Relaxed structures from a DFT study of Bi on Al's site in AlAs (F-43m)

They can include metastable forms and reference structures, such as a clean host or a free molecule. Learned potentials proposed many of the starting structures, and made any amorphous part.

A periodic cell (Al26As27Bi, charge -1, net moment 1 μB), relaxed in HSE06:
54
Lattice="-8.5181 0 8.5181 0 8.5181 8.5181 -8.5181 8.5181 0" pbc="T T T"
Bi -8.114 8.007 0.385
As -4.296 4.296 4.216
As -7.145 7.127 4.227
As -9.983 9.966 4.234
Al -2.862 2.888 5.65
Al -5.717 5.714 5.644
Al -8.555 8.537 5.653
As -12.795 9.968 7.05
As -7.13 4.281 7.05
As -9.97 7.105 7.061
As -4.284 7.124 7.066
As -7.127 9.957 7.069
As -9.957 12.833 7.076
Al -5.685 2.891 8.458
Al -8.545 5.686 8.487
Al -2.93 5.665 8.501
Al -11.377 8.537 8.477
Al -5.704 8.534 8.495
Al -8.545 11.38 8.486
As -9.981 4.28 9.902
As -12.803 7.125 9.886
As -7.125 7.11 9.907
As -9.962 9.957 9.904
As -4.301 9.988 9.897
As -12.811 12.757 9.916
As -7.147 12.838 9.883
As -15.461 10.174 10.084
As -10.285 15.434 10.184
Al -8.573 2.887 11.343
Al -11.385 5.713 11.315
Al -5.711 5.671 11.324
Al -8.537 8.534 11.329
Al -5.733 11.404 11.299
Al -14.192 8.533 11.356
Al -2.958 8.572 11.377
Al -11.379 11.357 11.356
Al -8.581 14.185 11.371
As -9.966 7.125 12.75
As -7.135 9.988 12.733
As -15.637 12.753 12.74
As -12.809 15.607 12.739
As -12.752 9.913 12.796
As -9.941 12.728 12.803
Al -8.533 5.664 14.103
Al -5.65 8.575 14.073
Al -8.581 11.3 14.244
Al -14.193 11.356 14.17
Al -11.386 14.174 14.162
Al -11.3 8.565 14.251
As -15.354 15.427 15.256
As -12.743 12.726 15.607
As -9.831 9.844 15.722
Al -11.307 11.299 16.97
Al -14.175 14.182 16.968

A periodic cell (Al26As27Bi, charge -2), relaxed in HSE06:
54
Lattice="-8.5181 0 8.5181 0 8.5181 8.5181 -8.5181 8.5181 0" pbc="T T T"
Al -5.708 2.912 2.81
Al -2.892 0.102 2.935
Al -8.557 5.674 2.906
As -7.103 7.141 4.229
As -4.261 4.292 4.258
As -9.904 10.014 4.25
Al -5.586 0.101 5.632
Al -8.491 2.821 5.734
Al -11.346 5.67 5.685
Al -5.706 5.712 5.671
Al -8.529 8.543 5.666
Al -2.825 8.509 5.695
Al -11.344 11.372 5.691
As -7.075 4.274 7.109
As -9.931 7.117 7.104
As -4.289 7.113 7.099
As -12.781 10.014 7.129
As -7.095 9.957 7.096
As -9.94 12.794 7.097
Bi -8.868 16.218 8.198
Al -11.307 2.827 8.543
Al -14.132 5.678 8.473
Al -8.511 5.681 8.524
Al -2.847 5.707 8.504
Al -11.368 8.543 8.506
Al -5.687 8.528 8.526
Al -8.535 11.365 8.503
Al -14.268 11.336 8.624
As -15.754 9.876 9.792
As -12.804 7.14 9.931
As -9.941 9.957 9.943
As -4.281 9.981 9.947
As -12.796 12.764 9.911
As -7.137 12.859 9.896
As -9.926 4.275 9.961
As -7.081 7.098 9.957
As -10.366 15.356 10.364
Al -11.364 5.713 11.333
Al -14.283 8.623 11.267
Al -16.928 11.336 11.281
Al -8.51 8.53 11.351
Al -11.386 11.37 11.368
Al -14.164 14.18 11.39
As -9.937 7.115 12.749
As -12.79 9.907 12.767
As -7.086 9.98 12.757
As -9.918 12.714 12.835
As -15.641 12.763 12.76
As -12.752 15.644 12.806
Al -8.532 5.705 14.189
Al -14.186 11.369 14.17
As -15.218 15.38 15.21
As -9.964 9.966 15.594
As -12.72 12.721 15.631

A periodic cell (Al26As27Bi, charge +2), relaxed in DD-RSH-CAM:
54
Lattice="-8.5181 0 8.5181 0 8.5181 8.5181 -8.5181 8.5181 0" pbc="T T T"
Al -2.909 2.9 0.04
Al -5.642 5.636 0.069
Al -5.667 2.821 2.846
Al -2.841 5.639 2.844
Al -2.869 0.037 2.875
Al -0.041 2.892 2.906
Al -8.444 5.636 2.879
Al -5.61 8.43 2.909
As -4.255 4.236 4.263
As -7.09 7.089 4.295
As -9.927 9.927 4.274
Al -5.647 0.038 5.647
Al -8.473 2.898 5.608
Al -0.065 5.638 5.644
Al -2.91 8.435 5.606
Al -5.669 5.639 5.681
Al -11.35 5.711 5.686
Al -8.514 8.513 5.699
Al -11.36 11.339 5.679
Al -5.704 11.356 5.7
As -7.108 4.258 7.112
As -9.932 7.104 7.105
As -4.283 7.092 7.097
As -12.767 9.926 7.11
As -7.101 9.934 7.104
As -9.937 12.751 7.1
Bi -8.528 0.102 8.505
Al -5.615 2.891 8.482
Al -2.87 5.638 8.458
Al -8.518 5.69 8.519
Al -11.34 8.513 8.522
Al -5.693 8.514 8.516
Al -8.517 11.338 8.519
As -9.926 4.258 9.926
As -12.746 7.089 9.943
As -7.104 7.105 9.931
As -9.934 9.934 9.934
As -4.266 9.926 9.928
As -7.094 12.747 9.941
As -12.765 12.805 9.96
As -10.014 15.508 10.03
As -15.441 10.071 10.119
Al -5.687 5.708 11.349
Al -8.521 8.513 11.34
Al -11.337 11.355 11.332
As -9.942 7.091 12.747
As -7.106 9.927 12.763
As -12.78 9.988 12.774
As -15.594 12.805 12.79
As -9.965 12.806 12.76
As -12.779 15.621 12.777
As -10.127 10.094 15.424
As -15.529 15.506 15.534
As -12.794 12.807 15.587

A periodic cell (Al26As27Bi, charge +1, net moment 1 μB), relaxed in DD-RSH-CAM:
54
Lattice="-8.5181 0 8.5181 0 8.5181 8.5181 -8.5181 8.5181 0" pbc="T T T"
Al -2.884 2.882 0.029
Al -5.648 5.646 0.026
Al -2.844 5.666 2.844
Al -2.879 0.02 2.882
Al -0.029 2.881 2.885
Al -8.488 5.646 2.872
Al -5.64 8.474 2.879
As -4.257 4.248 4.261
As -7.097 7.096 4.27
As -9.935 9.934 4.266
Al -5.638 0.021 5.638
Al -8.485 2.881 5.634
Al -0.027 5.644 5.646
Al -2.879 8.473 5.639
Al -11.354 5.686 5.681
Al -5.672 5.666 5.677
Al -8.516 8.515 5.688
Al -11.353 11.35 5.684
Al -5.685 11.354 5.685
As -7.098 4.267 7.101
As -9.938 7.099 7.099
As -4.266 7.096 7.101
As -12.772 9.935 7.101
As -7.097 9.939 7.099
As -9.934 12.776 7.103
Bi -8.517 0.03 8.517
Al -5.633 2.881 8.492
Al -2.871 5.644 8.495
Al -8.518 5.685 8.519
Al -11.35 8.515 8.519
Al -5.685 8.516 8.518
Al -8.517 11.348 8.519
As -9.936 4.266 9.937
As -12.769 7.096 9.937
As -7.098 7.1 9.937
As -9.938 9.939 9.938
As -4.263 9.935 9.937
As -12.773 12.785 9.948
As -7.099 12.775 9.935
As -15.459 10.101 10.097
As -10.083 15.489 10.083
Al -8.518 8.515 11.349
Al -5.682 5.685 11.355
Al -11.351 11.354 11.352
Al -5.678 11.352 11.356
As -9.937 7.096 12.767
As -12.778 9.949 12.777
As -7.099 9.935 12.77
As -15.608 12.785 12.781
As -9.945 12.785 12.773
As -12.778 15.612 12.777
As -10.097 10.101 15.456
As -15.474 15.489 15.469
As -12.782 12.786 15.606

A periodic cell (Al26As27Bi), relaxed in DD-RSH-CAM:
54
Lattice="-8.5181 0 8.5181 0 8.5181 8.5181 -8.5181 8.5181 0" pbc="T T T"
Al -2.846 2.825 0.02
Bi -8.44 8.368 0.079
Al -0.036 2.87 2.86
Al -5.666 8.516 2.853
As -4.28 4.277 4.238
As -7.131 7.109 4.233
As -9.969 9.948 4.25
Al -8.496 2.826 5.673
Al -2.85 2.865 5.668
Al -5.703 5.691 5.655
Al -8.545 8.523 5.665
Al -2.838 8.478 5.682
Al -5.682 11.332 5.675
As -7.108 4.272 7.086
As -9.956 7.096 7.081
As -4.279 7.09 7.097
As -7.119 9.933 7.091
As -12.784 9.95 7.07
As -9.949 12.809 7.091
Al -5.657 2.873 8.483
Al -2.898 5.643 8.524
Al -8.532 5.684 8.506
Al -11.371 8.522 8.493
Al -5.698 8.511 8.513
Al -8.538 11.361 8.5
As -9.952 4.271 9.928
As -12.804 7.108 9.905
As -7.105 7.086 9.934
As -9.947 9.933 9.921
As -4.292 9.946 9.935
As -12.788 12.749 9.938
As -7.132 12.818 9.903
As -15.475 10.139 10.077
As -10.213 15.459 10.157
Al -11.381 5.691 11.333
Al -8.525 8.511 11.34
Al -5.712 11.387 11.325
Al -2.928 8.535 11.408
Al -11.362 11.333 11.358
Al -14.208 14.172 11.351
Al -8.565 14.164 11.385
As -7.101 9.945 12.746
As -9.941 7.09 12.759
As -12.759 9.907 12.797
As -15.622 12.748 12.769
As -9.938 12.731 12.799
As -12.787 15.582 12.77
Al -8.516 5.644 14.142
Al -5.628 8.537 14.112
Al -11.364 14.17 14.19
As -15.396 15.46 15.343
As -9.994 9.996 15.56
As -12.757 12.729 15.614
Al -14.167 14.162 16.989

A periodic cell (Al26As27Bi, charge -1, net moment 1 μB), relaxed in DD-RSH-CAM:
54
Lattice="-8.5181 0 8.5181 0 8.5181 8.5181 -8.5181 8.5181 0" pbc="T T T"
Bi -8.113 8.002 0.386
As -4.297 4.295 4.216
As -7.146 7.128 4.226
As -9.983 9.966 4.234
Al -5.718 5.714 5.643
Al -2.862 2.889 5.65
Al -8.556 8.537 5.654
As -7.13 4.282 7.05
As -9.97 7.105 7.06
As -4.285 7.125 7.065
As -12.794 9.968 7.05
As -7.128 9.957 7.069
As -9.957 12.833 7.077
Al -5.685 2.891 8.456
Al -8.545 5.686 8.487
Al -2.93 5.665 8.499
Al -11.376 8.536 8.477
Al -5.704 8.534 8.495
Al -8.544 11.379 8.486
As -9.981 4.281 9.902
As -12.804 7.125 9.885
As -7.125 7.11 9.907
As -9.962 9.957 9.904
As -4.302 9.989 9.897
As -12.811 12.757 9.916
As -7.148 12.842 9.882
As -15.463 10.174 10.083
As -10.288 15.436 10.186
Al -8.576 2.887 11.343
Al -11.387 5.714 11.314
Al -5.712 5.671 11.324
Al -8.537 8.534 11.329
Al -5.735 11.406 11.298
Al -14.192 8.531 11.356
Al -2.96 8.576 11.379
Al -11.379 11.356 11.355
Al -8.581 14.185 11.372
As -9.966 7.125 12.749
As -7.136 9.99 12.732
As -15.637 12.752 12.74
As -12.81 15.607 12.739
As -12.751 9.913 12.797
As -9.941 12.726 12.804
Al -8.534 5.664 14.103
Al -5.649 8.579 14.071
Al -8.58 11.299 14.247
Al -14.193 11.355 14.17
Al -11.386 14.174 14.162
Al -11.298 8.564 14.253
As -15.352 15.427 15.253
As -12.742 12.724 15.608
As -9.824 9.838 15.73
Al -11.305 11.297 16.971
Al -14.174 14.182 16.967

A periodic cell (Al26As27Bi, charge -2), relaxed in DD-RSH-CAM:
54
Lattice="-8.5181 0 8.5181 0 8.5181 8.5181 -8.5181 8.5181 0" pbc="T T T"
Al -5.709 2.913 2.808
Al -2.894 0.108 2.937
Al -8.557 5.675 2.905
As -7.104 7.141 4.229
As -4.261 4.292 4.258
As -9.903 10.017 4.252
Al -5.584 0.106 5.629
Al -8.491 2.82 5.735
Al -11.345 5.669 5.685
Al -5.705 5.712 5.671
Al -8.529 8.543 5.667
Al -2.827 8.509 5.693
Al -11.342 11.375 5.693
As -7.075 4.274 7.108
As -9.93 7.117 7.104
As -4.288 7.114 7.099
As -12.78 10.016 7.13
As -7.095 9.957 7.097
As -9.939 12.801 7.099
Bi -8.856 16.213 8.21
Al -11.306 2.826 8.543
Al -14.133 5.678 8.473
Al -8.51 5.681 8.525
Al -2.853 5.704 8.506
Al -11.367 8.543 8.506
Al -5.688 8.528 8.527
Al -8.535 11.365 8.503
Al -14.271 11.335 8.621
As -15.759 9.87 9.786
As -12.804 7.139 9.93
As -9.941 9.957 9.943
As -4.282 9.983 9.946
As -12.798 12.761 9.912
As -7.138 12.861 9.894
As -9.927 4.275 9.962
As -7.081 7.098 9.958
As -10.372 15.357 10.367
Al -11.365 5.713 11.334
Al -14.284 8.618 11.266
Al -16.93 11.335 11.278
Al -8.509 8.531 11.351
Al -11.385 11.37 11.369
Al -14.164 14.181 11.391
As -9.937 7.116 12.75
As -12.792 9.908 12.764
As -7.087 9.982 12.755
As -9.917 12.714 12.835
As -15.64 12.76 12.758
As -12.752 15.645 12.807
Al -8.53 5.702 14.183
Al -14.186 11.369 14.171
As -15.216 15.382 15.204
As -9.96 9.959 15.598
As -12.72 12.721 15.632
